Relaxed structures from a DFT study of Ru on Mg's site in MgF2 (P42/mnm)

They can include metastable forms and reference structures, such as a clean host or a free molecule. Learned potentials proposed many of the starting structures, and made any amorphous part.

A periodic cell (F52Mg25Ru), relaxed in r2SCAN:
78
Lattice="9.2388 0 -3.0447 0 4.6194 -9.1341 4.6194 9.2388 0" pbc="T T T"
Mg 6.906 6.946 -10.651
F 8.336 10.132 -10.651
F 8.295 5.562 -10.555
F 10.157 8.326 -10.647
Mg 11.523 11.525 -10.639
F 10.143 12.942 -10.646
Mg 4.614 4.627 -9.133
Mg 9.238 4.619 -9.099
F 6 6.034 -9.128
F 10.645 6.024 -9.132
F 1.472 6.088 -9.136
F 7.828 7.848 -9.128
F 3.242 7.859 -9.135
Mg 9.241 9.223 -9.128
Mg 4.624 9.26 -9.135
F 6.027 10.647 -9.135
F 10.63 10.629 -9.119
F 7.842 12.458 -9.134
F 12.451 12.455 -9.131
Ru 4.622 13.852 -9.133
F 5.527 3.713 -7.616
F 3.715 5.535 -7.604
F 8.325 5.531 -7.595
Mg 6.925 6.931 -7.61
Mg 2.338 6.952 -7.598
F 5.534 8.337 -7.616
F 10.151 8.322 -7.607
F 3.707 10.148 -7.606
F 8.334 10.137 -7.612
F 12.951 10.155 -7.627
Mg 6.954 11.533 -7.61
Mg 11.545 11.551 -7.608
F 0.948 3.678 -7.507
F 3.241 3.209 -6.085
F 7.824 3.232 -6.091
Mg 4.623 4.622 -6.091
Mg 9.234 4.613 -6.081
F 6.02 6.021 -6.088
F 10.632 6.01 -6.1
F 3.231 7.848 -6.078
F 7.843 7.837 -6.09
Mg 4.629 9.245 -6.097
Mg 9.24 9.236 -6.087
F 6.039 10.625 -6.087
F 10.622 10.649 -6.093
F 12.917 10.18 -4.669
Mg 2.318 2.307 -4.57
Mg 6.909 2.324 -4.569
F 0.911 3.702 -4.551
F 5.529 3.721 -4.566
F 10.156 3.709 -4.572
F 3.711 5.535 -4.572
F 8.329 5.52 -4.562
Mg 2.312 6.929 -4.567
Mg 6.938 6.927 -4.569
Mg 11.525 6.906 -4.58
F 5.538 8.327 -4.583
F 10.148 8.322 -4.574
F 8.336 10.145 -4.562
F 3.233 3.229 -3.06
Mg 4.621 4.635 -3.05
F 6.035 6.009 -3.051
F 7.862 7.824 -3.05
Mg 4.625 9.238 -3.079
F 1.411 1.403 -3.047
F 6.021 1.4 -3.044
F 7.837 3.21 -3.043
Mg 9.239 4.598 -3.043
F 10.621 5.998 -3.043
F 3.218 7.833 -3.046
F 12.389 7.769 -3.042
Mg 9.249 9.231 -3.044
F 5.569 8.297 -1.625
F 3.72 0.915 -1.532
Mg 2.341 2.333 -1.54
F 5.527 3.726 -1.527
F 3.705 5.531 -1.531
Mg 6.956 6.912 -1.527

A periodic cell (F52Mg25Ru, charge +2, atomic moments summing to 2 μB), relaxed in r2SCAN:
78
Lattice="9.2388 0 -3.0447 0 4.6194 -9.1341 4.6194 9.2388 0" pbc="T T T"
F 8.353 5.502 -10.687
Mg 6.847 7.004 -10.654
F 10.181 8.287 -10.669
F 10.163 12.94 -10.67
F 8.372 10.095 -10.632
Mg 11.467 11.478 -10.576
F 6.044 6.009 -9.156
F 10.631 6.004 -9.176
F 7.862 7.783 -9.157
F 12.458 12.476 -9.165
Mg 4.644 4.616 -9.137
F 1.345 5.954 -9.139
F 3.199 7.822 -9.143
Mg 9.27 9.164 -9.114
Mg 4.605 9.261 -9.147
F 10.627 10.603 -9.076
F 6.003 10.686 -9.142
F 7.822 12.474 -9.147
Mg 9.239 4.617 -9.005
F 5.526 8.344 -7.652
F 12.966 10.185 -7.652
F 0.891 3.733 -7.645
F 5.524 3.705 -7.607
F 3.691 5.534 -7.645
F 8.305 5.51 -7.568
Mg 6.924 6.933 -7.602
F 10.164 8.293 -7.587
F 8.358 10.094 -7.616
F 3.697 10.178 -7.638
Mg 7.025 11.478 -7.628
Mg 11.541 11.555 -7.589
Mg 2.401 6.99 -7.549
F 3.191 3.246 -6.124
Mg 4.606 4.643 -6.103
F 6.008 6.031 -6.093
F 10.623 5.981 -6.129
F 7.856 7.827 -6.085
Mg 9.257 9.215 -6.075
Mg 4.645 9.264 -6.129
F 10.672 10.611 -6.053
F 6.015 10.68 -6.132
F 7.847 3.178 -6.047
Mg 9.217 4.594 -6.049
F 3.24 7.876 -6.049
Mg 2.32 2.303 -4.589
Mg 6.838 2.379 -4.551
F 5.504 3.763 -4.561
F 3.699 5.565 -4.59
Mg 2.312 6.929 -4.567
Mg 6.939 6.924 -4.576
Mg 11.461 6.867 -4.629
F 5.559 8.347 -4.611
F 8.337 10.152 -4.571
F 0.897 3.673 -4.527
F 10.165 3.679 -4.54
F 8.338 5.514 -4.526
F 10.171 8.323 -4.532
F 12.972 10.126 -4.533
Mg 4.624 9.24 -3.174
F 3.235 3.256 -3.102
Mg 4.592 4.693 -3.063
F 1.405 1.381 -3.013
F 6.041 1.384 -3.031
F 7.86 3.172 -3.036
Mg 9.258 4.596 -3.031
F 10.663 6.035 -3.035
F 6 6.074 -3.021
F 7.821 7.847 -3.021
F 3.232 7.853 -3.003
F 12.518 7.903 -3.038
Mg 9.219 9.242 -3.041
Mg 2.395 2.379 -1.602
F 3.701 0.918 -1.507
F 5.491 3.761 -1.546
F 3.681 5.57 -1.509
Mg 7.016 6.853 -1.523
F 5.512 8.355 -1.493
Ru 0.004 -0.001 -0.001

A periodic cell (F52Mg25Ru, charge +4), relaxed in r2SCAN:
78
Lattice="9.2388 0 -3.0447 0 4.6194 -9.1341 4.6194 9.2388 0" pbc="T T T"
F 8.355 5.498 -10.713
Mg 6.807 7.041 -10.656
F 10.194 8.267 -10.67
F 10.174 12.94 -10.675
F 8.393 10.072 -10.627
Mg 11.425 11.446 -10.549
F 6.038 6.012 -9.163
F 10.624 5.996 -9.192
F 7.872 7.758 -9.163
Mg 4.595 9.276 -9.15
F 12.46 12.487 -9.184
Ru 0.003 4.618 -9.122
Mg 4.644 4.613 -9.144
F 1.307 5.917 -9.135
F 3.198 7.82 -9.143
Mg 9.277 9.137 -9.111
F 5.999 10.698 -9.144
F 7.827 12.466 -9.148
Mg 9.237 4.619 -8.953
F 10.616 10.592 -9.042
F 0.885 3.74 -7.667
F 3.676 5.533 -7.655
F 5.527 8.347 -7.659
F 12.969 10.199 -7.668
F 5.53 3.712 -7.604
Mg 6.92 6.936 -7.609
F 10.169 8.279 -7.576
F 8.363 10.06 -7.612
F 3.687 10.196 -7.647
Mg 7.057 11.446 -7.636
Mg 11.545 11.559 -7.58
F 8.286 5.5 -7.538
Mg 2.441 7.022 -7.525
F 10.614 5.963 -6.154
F 3.19 3.241 -6.137
Mg 4.59 4.643 -6.111
F 5.994 6.04 -6.096
F 7.87 7.817 -6.082
Mg 9.273 9.214 -6.068
Mg 4.646 9.284 -6.149
F 6.014 10.69 -6.147
F 7.85 3.166 -6.031
Mg 9.216 4.574 -6.031
F 3.249 7.893 -6.025
F 10.674 10.616 -6.041
Mg 11.421 6.834 -4.653
Mg 2.317 2.297 -4.599
F 5.5 3.798 -4.567
F 3.694 5.579 -4.602
Mg 2.312 6.929 -4.567
Mg 6.944 6.921 -4.569
F 5.578 8.356 -4.642
F 8.332 10.145 -4.575
Mg 6.805 2.412 -4.542
F 0.893 3.657 -4.511
F 10.176 3.662 -4.532
F 8.337 5.511 -4.519
F 10.187 8.325 -4.523
F 12.979 10.113 -4.51
Mg 4.627 9.237 -3.229
F 3.247 3.266 -3.138
Mg 4.586 4.72 -3.067
F 1.402 1.37 -2.993
F 6.036 1.392 -3.03
F 7.863 3.16 -3.035
Mg 9.268 4.582 -3.028
F 10.665 6.037 -3.035
F 5.99 6.101 -3.014
F 7.824 7.846 -3.015
F 3.239 7.862 -2.985
F 12.557 7.942 -3.043
Mg 9.219 9.245 -3.034
Mg 2.439 2.413 -1.632
F 5.47 3.787 -1.552
F 3.688 0.918 -1.503
F 3.67 5.59 -1.508
Mg 7.056 6.817 -1.522
F 5.503 8.362 -1.464

A periodic cell (F52Mg25Ru, charge +4, atomic moments summing to 3.9 μB), relaxed in r2SCAN:
78
Lattice="9.2388 0 -3.0447 0 4.6194 -9.1341 4.6194 9.2388 0" pbc="T T T"
F 8.356 5.497 -10.773
Mg 6.79 7.058 -10.656
F 10.2 8.267 -10.669
F 10.169 12.94 -10.671
F 8.401 10.055 -10.625
Mg 11.432 11.455 -10.558
F 6.046 6.009 -9.167
F 10.617 5.989 -9.199
F 7.879 7.747 -9.169
Mg 4.589 9.286 -9.15
F 12.467 12.497 -9.19
Ru 0.003 4.619 -9.132
Mg 4.645 4.616 -9.145
F 1.333 5.942 -9.139
F 3.206 7.823 -9.145
Mg 9.289 9.127 -9.114
F 6.006 10.699 -9.142
F 7.83 12.46 -9.146
F 10.62 10.596 -9.042
Mg 9.234 4.623 -8.94
F 3.682 5.529 -7.654
F 5.528 8.351 -7.663
F 12.97 10.201 -7.671
F 5.506 12.98 -7.727
F 5.534 3.715 -7.603
Mg 6.916 6.938 -7.613
F 10.174 8.278 -7.571
F 8.376 10.044 -7.613
F 3.685 10.192 -7.641
Mg 7.076 11.427 -7.634
Mg 11.551 11.566 -7.582
F 8.283 5.506 -7.529
Mg 2.437 7.011 -7.538
F 10.614 5.971 -6.15
Mg 4.644 9.282 -6.153
F 6.009 10.696 -6.151
F 3.183 3.241 -6.139
Mg 4.584 4.644 -6.115
F 5.994 6.04 -6.094
F 7.869 7.818 -6.085
Mg 9.279 9.213 -6.063
F 7.854 3.161 -6.027
Mg 9.218 4.576 -6.025
F 3.248 7.887 -6.028
F 10.68 10.616 -6.039
Mg 2.312 2.292 -4.596
F 5.488 3.813 -4.565
F 3.689 5.58 -4.607
Mg 11.426 6.847 -4.639
Mg 2.312 6.929 -4.567
Mg 6.947 6.919 -4.565
F 5.58 8.351 -4.649
F 8.329 10.142 -4.576
Mg 6.788 2.43 -4.544
F 0.893 3.657 -4.507
F 10.179 3.666 -4.537
F 8.335 5.507 -4.515
F 10.181 8.329 -4.524
F 8.358 0.876 -4.449
Mg 4.63 9.234 -3.238
F 3.243 3.262 -3.136
Mg 4.574 4.731 -3.065
F 1.396 1.36 -2.988
F 6.032 1.398 -3.032
F 7.857 3.159 -3.037
Mg 9.274 4.572 -3.028
F 10.656 6.035 -3.034
F 5.983 6.111 -3.009
F 7.817 7.848 -3.011
F 3.246 7.867 -2.979
F 12.531 7.916 -3.039
Mg 9.218 9.242 -3.033
Mg 2.431 2.403 -1.621
F 5.462 3.803 -1.554
F 3.693 0.917 -1.508
F 3.663 5.59 -1.51
Mg 7.073 6.8 -1.522
F 5.505 8.361 -1.403

A periodic cell (F52Mg25Ru, charge -2), relaxed in r2SCAN:
78
Lattice="9.2388 0 -3.0447 0 4.6194 -9.1341 4.6194 9.2388 0" pbc="T T T"
Ru 9.16 4.781 -11.982
Mg 7.445 6.545 -10.866
F 10.166 8.347 -10.656
F 8.364 10.137 -10.67
Mg 11.559 11.526 -10.638
F 10.105 12.897 -10.644
F 7.114 5.342 -9.422
Mg 9.059 4.699 -9.206
F 1.51 6.114 -9.171
F 7.876 7.781 -9.223
F 6.053 10.644 -9.161
F 7.888 12.444 -9.152
Mg 4.631 4.709 -9.126
F 10.58 6.09 -9.068
F 3.16 7.944 -9.132
Mg 4.725 9.135 -9.142
Mg 9.22 9.203 -9.14
F 10.618 10.613 -9.127
F 12.557 12.258 -9.095
F 5.222 6.485 -8.747
Mg 6.855 6.837 -7.768
F 5.552 3.734 -7.631
Mg 2.296 6.902 -7.595
F 10.174 8.351 -7.605
F 3.717 10.109 -7.633
F 8.316 10.131 -7.633
F 12.928 10.097 -7.59
Mg 11.546 11.526 -7.611
Mg 6.93 11.573 -7.631
F 3.478 5.337 -7.494
F 8.422 5.616 -7.464
F 5.707 8.52 -7.531
F 0.972 3.712 -7.44
F 3.307 3.126 -6.071
F 7.834 3.232 -6.118
Mg 4.607 4.61 -6.095
Mg 9.289 4.61 -6.099
F 6.005 6.011 -6.108
F 10.707 6.008 -6.053
F 3.262 7.818 -6.1
F 7.848 7.825 -6.135
Mg 9.213 9.224 -6.098
Mg 4.639 9.27 -6.09
F 6.028 10.668 -6.064
F 10.593 10.658 -6.111
F 12.918 10.198 -4.666
Mg 2.307 2.336 -4.577
Mg 6.919 2.32 -4.595
F 0.924 3.741 -4.584
F 5.537 3.707 -4.602
F 10.182 3.717 -4.594
F 8.372 5.529 -4.594
Mg 2.322 6.923 -4.557
Mg 6.955 6.929 -4.626
Mg 11.612 6.928 -4.551
F 5.556 8.339 -4.596
F 10.179 8.323 -4.607
F 8.321 10.124 -4.563
F 3.727 5.519 -4.55
F 1.405 1.448 -3.066
F 6.02 1.399 -3.094
F 3.25 3.234 -3.068
F 7.847 3.283 -3.142
Mg 9.267 4.616 -3.068
F 6.105 5.963 -3.118
F 10.644 6.001 -3.054
F 3.234 7.835 -3.058
F 7.939 7.775 -3.116
Mg 9.282 9.213 -3.059
Mg 4.692 4.603 -3.032
F 12.374 7.817 -3
Mg 4.656 9.236 -3.025
F 5.658 8.225 -1.795
F 3.703 0.884 -1.594
F 5.584 3.712 -1.568
Mg 6.982 6.915 -1.558
Mg 2.369 2.335 -1.54
F 3.768 5.532 -1.525

A periodic cell (F52Mg25Ru, charge -4, atomic moments summing to 1.8 μB), relaxed in r2SCAN:
78
Lattice="9.2388 0 -3.0447 0 4.6194 -9.1341 4.6194 9.2388 0" pbc="T T T"
F 8.267 9.957 -10.918
Mg 6.888 6.915 -10.667
Mg 11.549 11.583 -10.654
F 10.106 12.964 -10.629
F 8.244 5.644 -10.466
F 10.203 8.472 -10.365
Mg 9.195 4.629 -9.212
Ru 1.73 4.531 -9.149
Mg 4.338 4.707 -9.122
F 10.634 6.01 -9.084
F 5.951 6.053 -9.102
F 3.195 7.927 -9.119
F 7.739 7.936 -9.111
Mg 4.613 9.245 -9.122
Mg 9.091 9.484 -9.118
F 6.089 10.48 -9.149
F 10.789 10.595 -9.098
F 8.495 11.44 -9.109
F 12.369 12.519 -9.077
Mg 2.205 6.886 -7.673
Mg 7.006 11.59 -7.678
F 5.486 3.76 -7.592
F 8.318 5.579 -7.638
Mg 6.889 6.934 -7.614
Mg 11.512 6.995 -7.649
F 5.499 8.319 -7.561
F 10.092 8.376 -7.604
F 3.739 10.174 -7.6
F 12.966 10.195 -7.596
Mg 11.514 11.588 -7.606
F 3.929 5.87 -7.351
F 8.136 9.951 -7.37
F 5.358 12.614 -7.328
Mg 9.219 4.688 -6.153
F 7.778 3.307 -6.123
Mg 4.615 4.646 -6.069
F 10.601 6.108 -6.136
F 12.37 7.87 -6.137
Mg 4.6 9.261 -6.063
F 10.552 10.672 -6.13
F 3.253 3.21 -6.033
F 6.114 5.953 -6.034
F 7.858 7.745 -6.037
F 3.183 7.926 -6.037
Mg 9.228 9.178 -6.042
F 6.042 10.567 -6.005
F 10.305 3.867 -4.837
F 12.874 10.237 -4.82
Mg 2.294 2.313 -4.568
Mg 6.93 2.295 -4.6
F 0.87 3.723 -4.586
F 5.489 3.676 -4.585
F 8.375 5.476 -4.571
Mg 11.569 6.922 -4.552
F 5.518 8.275 -4.588
F 10.136 8.294 -4.565
F 8.342 10.128 -4.55
F 3.709 5.571 -4.536
Mg 6.959 6.861 -4.516
F 1.411 1.377 -3.092
F 6.078 1.351 -3.122
F 10.068 2.41 -3.059
F 3.201 3.266 -3.122
F 7.686 3.254 -3.095
Mg 9.38 4.321 -3.058
F 6.062 5.897 -3.096
F 7.906 7.809 -3.095
Mg 4.617 4.6 -3.046
F 10.643 5.912 -3.04
F 12.329 7.772 -3.046
Mg 4.608 9.217 -3.008
Mg 9.283 9.236 -3.032
F 3.969 1.233 -1.752
F 5.404 7.973 -1.842
Mg 2.249 2.227 -1.452
F 5.471 3.673 -1.526
F 3.709 5.518 -1.549
Mg 7.063 6.93 -1.458

A periodic cell (F52Mg25Ru, charge -3, atomic moments summing to 1 μB), relaxed in r2SCAN:
78
Lattice="9.2388 0 -3.0447 0 4.6194 -9.1341 4.6194 9.2388 0" pbc="T T T"
F 8.262 9.918 -10.875
Mg 11.551 11.583 -10.669
Mg 6.873 6.892 -10.647
F 10.121 12.977 -10.626
F 8.203 5.594 -10.467
F 10.235 8.52 -10.391
F 6.149 10.334 -9.159
Ru 6.069 13.463 -9.193
Mg 4.247 4.52 -9.134
Mg 9.162 4.717 -9.13
F 5.875 6.057 -9.095
F 10.571 6.138 -9.065
F 3.246 7.823 -9.123
F 7.772 7.892 -9.102
Mg 4.616 9.191 -9.142
Mg 9.116 9.474 -9.102
F 10.786 10.623 -9.111
F 8.533 11.535 -9.109
F 12.47 12.478 -9.112
Mg 7.003 11.527 -7.705
F 5.503 3.788 -7.618
F 8.265 5.565 -7.588
Mg 6.863 6.932 -7.618
Mg 2.215 6.988 -7.592
Mg 11.529 7.002 -7.611
F 5.485 8.305 -7.559
F 10.148 8.415 -7.587
F 3.731 10.152 -7.641
F 12.933 10.192 -7.643
Mg 11.517 11.612 -7.619
F 3.698 5.659 -7.445
F 8.15 9.938 -7.399
F 1.135 3.813 -7.193
F 3.34 3.137 -6.063
F 7.793 3.287 -6.121
Mg 4.612 4.637 -6.078
Mg 9.207 4.697 -6.111
F 10.591 6.127 -6.106
Mg 4.605 9.281 -6.1
F 5.987 10.674 -6.094
F 10.534 10.704 -6.132
F 6.016 6.015 -6.041
F 7.864 7.737 -6.041
F 3.23 7.88 -6.048
Mg 9.227 9.189 -6.036
F 10.283 3.872 -4.775
F 12.837 10.206 -4.811
Mg 2.291 2.348 -4.599
Mg 6.913 2.293 -4.587
F 5.526 3.725 -4.575
F 0.897 3.793 -4.553
F 3.672 5.535 -4.551
F 8.311 5.452 -4.551
F 5.538 8.348 -4.629
F 10.178 8.335 -4.569
Mg 6.938 6.892 -4.513
Mg 11.57 6.924 -4.534
F 8.281 10.096 -4.544
F 5.987 1.397 -3.098
F 1.346 1.487 -3.111
F 3.219 3.225 -3.092
F 7.749 3.187 -3.076
Mg 4.609 4.602 -3.051
F 7.988 7.728 -3.079
F 3.232 7.824 -3.061
Mg 4.568 9.301 -3.084
F 10.198 2.296 -3.009
Mg 9.371 4.322 -3.041
F 10.622 5.935 -3.042
F 6.007 5.974 -3.047
F 12.394 7.753 -3.044
Mg 9.27 9.221 -3.039
F 5.752 8.32 -2.014
F 3.768 1.036 -1.676
F 5.467 3.648 -1.559
Mg 2.225 2.27 -1.492
F 3.702 5.496 -1.537
Mg 7.071 6.842 -1.464

A periodic cell (F52Mg25Ru, charge -3, atomic moments summing to 2.7 μB), relaxed in r2SCAN:
78
Lattice="9.2388 0 -3.0447 0 4.6194 -9.1341 4.6194 9.2388 0" pbc="T T T"
F 8.272 9.981 -10.852
Mg 6.895 6.9 -10.655
Mg 11.546 11.598 -10.656
F 10.098 12.967 -10.638
F 8.248 5.623 -10.458
F 10.198 8.463 -10.454
Mg 9.185 4.628 -9.18
Ru 1.488 4.531 -9.145
Mg 4.288 4.613 -9.126
F 5.93 6.043 -9.106
F 10.646 6.007 -9.105
F 3.23 7.908 -9.127
F 7.75 7.928 -9.111
Mg 4.625 9.265 -9.124
Mg 9.116 9.435 -9.122
F 6.068 10.562 -9.14
F 10.712 10.621 -9.11
F 8.395 11.652 -9.13
F 12.369 12.503 -9.072
F 5.47 3.747 -7.594
F 8.322 5.577 -7.622
Mg 6.882 6.923 -7.627
Mg 2.272 6.961 -7.612
Mg 11.513 6.964 -7.635
F 5.505 8.332 -7.577
F 10.104 8.356 -7.625
F 3.721 10.165 -7.594
F 12.957 10.195 -7.618
Mg 6.997 11.558 -7.627
Mg 11.502 11.584 -7.603
F 3.878 5.796 -7.401
F 8.204 9.996 -7.433
F 5.372 12.597 -7.285
F 7.776 3.305 -6.119
Mg 4.633 4.643 -6.065
Mg 9.214 4.678 -6.134
F 10.616 6.075 -6.114
F 7.852 7.774 -6.062
F 12.37 7.868 -6.145
Mg 9.24 9.184 -6.057
Mg 4.61 9.262 -6.07
F 10.564 10.667 -6.122
F 3.252 3.218 -6.042
F 6.092 5.976 -6.045
F 3.189 7.908 -6.047
F 6.076 10.552 -6.02
F 10.248 3.828 -4.757
F 12.884 10.229 -4.81
Mg 2.302 2.309 -4.566
Mg 6.945 2.295 -4.591
F 0.882 3.717 -4.562
F 5.509 3.684 -4.571
F 8.367 5.497 -4.561
F 5.517 8.289 -4.591
F 10.14 8.3 -4.572
F 8.347 10.136 -4.558
F 3.717 5.562 -4.54
Mg 6.958 6.892 -4.54
Mg 11.582 6.939 -4.55
F 1.422 1.38 -3.075
F 6.057 1.385 -3.106
F 7.779 3.218 -3.079
F 3.203 3.267 -3.095
Mg 9.35 4.404 -3.061
F 6.089 5.902 -3.101
F 7.897 7.822 -3.082
F 10.24 2.185 -3.045
Mg 4.632 4.611 -3.047
F 10.637 5.939 -3.043
F 12.356 7.775 -3.041
Mg 4.594 9.226 -3.029
Mg 9.293 9.242 -3.045
F 5.402 7.961 -1.868
F 3.911 1.162 -1.709
Mg 2.305 2.302 -1.51
F 5.501 3.695 -1.526
F 3.715 5.519 -1.548
Mg 7.033 6.9 -1.514

A periodic cell (F52Mg25Ru, charge -1, atomic moments summing to 0.9 μB), relaxed in r2SCAN:
78
Lattice="9.2388 0 -3.0447 0 4.6194 -9.1341 4.6194 9.2388 0" pbc="T T T"
F 8.366 10.133 -10.652
Mg 6.885 6.967 -10.626
F 10.148 8.323 -10.633
Mg 11.53 11.537 -10.628
F 10.154 12.959 -10.623
F 8.163 5.668 -10.232
Mg 4.594 4.641 -9.132
Mg 9.232 4.629 -9.093
F 10.665 6.029 -9.107
F 1.544 6.139 -9.144
F 5.895 6.106 -9.084
F 3.251 7.881 -9.136
F 7.761 7.95 -9.087
Mg 9.235 9.235 -9.121
Mg 4.631 9.272 -9.135
F 6.058 10.629 -9.146
F 10.631 10.626 -9.113
F 7.865 12.442 -9.141
F 12.459 12.43 -9.101
F 5.535 3.725 -7.625
F 3.702 5.525 -7.583
Mg 2.329 6.949 -7.594
Mg 6.921 6.938 -7.61
F 5.522 8.349 -7.602
F 10.144 8.324 -7.608
F 3.711 10.156 -7.606
F 8.349 10.167 -7.601
F 12.948 10.152 -7.639
Mg 6.943 11.553 -7.618
Mg 11.547 11.55 -7.6
F 8.326 5.547 -7.545
F 0.975 3.659 -7.4
F 3.267 3.2 -6.079
F 7.817 3.25 -6.095
Mg 4.636 4.617 -6.092
Mg 9.245 4.611 -6.081
F 6.025 6.017 -6.087
F 10.649 6.004 -6.099
F 7.848 7.847 -6.093
F 3.224 7.859 -6.081
Mg 9.238 9.246 -6.088
Mg 4.628 9.252 -6.099
F 6.056 10.613 -6.085
F 10.606 10.664 -6.102
F 12.899 10.205 -4.781
Mg 2.327 2.313 -4.581
Mg 6.93 2.311 -4.562
F 5.525 3.697 -4.579
F 10.161 3.707 -4.574
F 3.73 5.539 -4.573
F 8.351 5.514 -4.578
Mg 2.317 6.931 -4.567
Mg 6.952 6.926 -4.569
Mg 11.544 6.914 -4.586
F 5.547 8.316 -4.636
F 10.172 8.34 -4.597
F 8.339 10.138 -4.555
F 0.925 3.711 -4.541
F 1.414 1.434 -3.079
F 3.241 3.237 -3.068
Mg 4.638 4.628 -3.059
F 6.112 5.913 -3.093
F 3.209 7.834 -3.072
F 7.979 7.757 -3.096
Mg 4.642 9.234 -3.087
F 6.008 1.422 -3.039
F 7.815 3.233 -3.033
Mg 9.241 4.592 -3.046
F 10.622 5.982 -3.043
F 12.331 7.725 -3.037
Mg 9.28 9.222 -3.048
F 5.71 8.196 -1.948
F 3.719 0.905 -1.556
Mg 2.344 2.327 -1.552
Mg 6.987 6.896 -1.554
F 5.507 3.729 -1.528
F 3.725 5.539 -1.547
Ru 0.007 0.001 -0.002

A periodic cell (F52Mg25Ru, charge -1, atomic moments summing to 2.9 μB), relaxed in r2SCAN:
78
Lattice="9.2388 0 -3.0447 0 4.6194 -9.1341 4.6194 9.2388 0" pbc="T T T"
Mg 6.893 6.953 -10.633
F 10.152 8.324 -10.634
F 8.347 10.125 -10.649
Mg 11.508 11.512 -10.623
F 10.137 12.945 -10.624
F 8.203 5.64 -10.299
Mg 4.594 4.644 -9.132
Mg 9.238 4.623 -9.078
F 10.662 6.045 -9.112
F 5.923 6.088 -9.097
F 1.6 6.184 -9.142
F 3.279 7.908 -9.137
F 7.779 7.917 -9.101
Mg 9.236 9.22 -9.124
Mg 4.644 9.288 -9.136
F 10.621 10.617 -9.11
F 6.05 10.652 -9.139
F 12.435 12.443 -9.11
F 7.853 12.454 -9.134
F 12.955 10.162 -7.668
F 5.526 3.728 -7.637
F 3.718 5.536 -7.578
F 8.33 5.557 -7.561
Mg 6.923 6.937 -7.611
Mg 2.357 6.97 -7.589
F 5.535 8.348 -7.612
F 10.148 8.325 -7.602
F 8.338 10.139 -7.618
F 3.717 10.156 -7.598
Mg 6.968 11.535 -7.595
Mg 11.543 11.552 -7.604
F 1.033 3.6 -7.25
F 3.319 3.167 -6.058
F 7.773 3.3 -6.116
Mg 4.643 4.614 -6.092
Mg 9.229 4.613 -6.08
F 6.028 6.019 -6.088
F 10.636 6 -6.106
F 7.846 7.844 -6.092
F 3.237 7.864 -6.074
Mg 4.644 9.25 -6.101
Mg 9.231 9.249 -6.089
F 6.1 10.563 -6.063
F 10.554 10.696 -6.123
F 12.839 10.262 -4.93
Mg 2.331 2.311 -4.576
Mg 6.904 2.328 -4.586
F 5.535 3.724 -4.562
F 10.155 3.707 -4.582
F 3.726 5.539 -4.578
F 8.339 5.515 -4.569
Mg 2.317 6.932 -4.567
Mg 6.951 6.927 -4.569
Mg 11.517 6.894 -4.592
F 5.543 8.306 -4.619
F 10.155 8.327 -4.602
F 0.92 3.702 -4.512
F 8.347 10.135 -4.543
F 1.438 1.422 -3.07
F 3.253 3.246 -3.07
Mg 4.637 4.644 -3.056
F 6.095 5.947 -3.08
F 3.212 7.818 -3.068
F 7.949 7.775 -3.082
Mg 4.636 9.241 -3.102
F 6.02 1.409 -3.046
F 7.823 3.211 -3.041
Mg 9.229 4.575 -3.045
F 10.594 5.955 -3.043
F 12.274 7.679 -3.038
Mg 9.279 9.219 -3.048
F 5.671 8.224 -1.881
F 3.736 0.919 -1.556
Mg 2.365 2.351 -1.557
F 5.527 3.738 -1.531
F 3.721 5.539 -1.546
Mg 6.98 6.91 -1.547
Ru 0.007 0.003 -0.001

A periodic cell (F52Mg25Ru, charge +1, atomic moments summing to 1 μB), relaxed in r2SCAN:
78
Lattice="9.2388 0 -3.0447 0 4.6194 -9.1341 4.6194 9.2388 0" pbc="T T T"
Mg 6.89 6.972 -10.65
F 10.173 8.314 -10.66
F 10.157 12.944 -10.657
F 8.33 5.532 -10.612
F 8.355 10.123 -10.645
Mg 11.507 11.509 -10.615
F 10.642 6.016 -9.151
Mg 4.633 4.623 -9.136
F 1.421 6.031 -9.136
F 6.028 6.022 -9.141
F 3.221 7.838 -9.139
F 7.852 7.821 -9.141
Mg 9.261 9.204 -9.124
Mg 4.619 9.257 -9.142
F 10.636 10.624 -9.105
F 6.015 10.673 -9.14
F 7.829 12.471 -9.14
F 12.458 12.466 -9.145
Mg 9.244 4.619 -9.048
F 0.92 3.708 -7.571
F 5.53 3.711 -7.612
F 3.71 5.538 -7.624
F 8.322 5.525 -7.583
Mg 6.931 6.936 -7.606
Mg 2.367 6.97 -7.574
F 5.536 8.342 -7.634
F 10.163 8.313 -7.601
F 8.349 10.126 -7.616
F 3.707 10.163 -7.623
F 12.96 10.17 -7.64
Mg 6.986 11.513 -7.615
Mg 11.548 11.555 -7.598
F 3.22 3.231 -6.104
F 7.844 3.212 -6.072
Mg 4.62 4.634 -6.096
Mg 9.235 4.609 -6.067
F 6.02 6.027 -6.091
F 10.636 6.004 -6.11
F 7.853 7.836 -6.088
F 3.24 7.861 -6.069
Mg 9.252 9.229 -6.085
Mg 4.64 9.254 -6.113
F 10.652 10.632 -6.076
F 6.03 10.653 -6.107
Mg 2.325 2.308 -4.58
Mg 6.886 2.351 -4.565
F 5.523 3.737 -4.564
F 10.167 3.7 -4.556
F 3.711 5.55 -4.578
Mg 2.317 6.931 -4.57
Mg 6.942 6.928 -4.574
Mg 11.506 6.895 -4.602
F 5.551 8.337 -4.596
F 10.163 8.325 -4.556
F 8.344 10.152 -4.568
F 12.95 10.157 -4.613
F 0.914 3.693 -4.541
F 8.339 5.522 -4.547
F 3.238 3.24 -3.075
Mg 4.614 4.659 -3.056
Mg 4.628 9.243 -3.13
F 1.414 1.396 -3.036
F 6.044 1.392 -3.039
F 7.858 3.19 -3.04
Mg 9.253 4.607 -3.039
F 6.022 6.042 -3.039
F 10.651 6.024 -3.041
F 3.229 7.845 -3.029
F 7.845 7.841 -3.039
F 12.454 7.834 -3.041
Mg 9.241 9.24 -3.044
Mg 2.366 2.354 -1.569
F 5.545 8.328 -1.568
F 3.716 0.92 -1.521
F 5.518 3.74 -1.534
F 3.7 5.549 -1.52
Mg 6.985 6.89 -1.53
Ru 0.004 0.007 -0.009
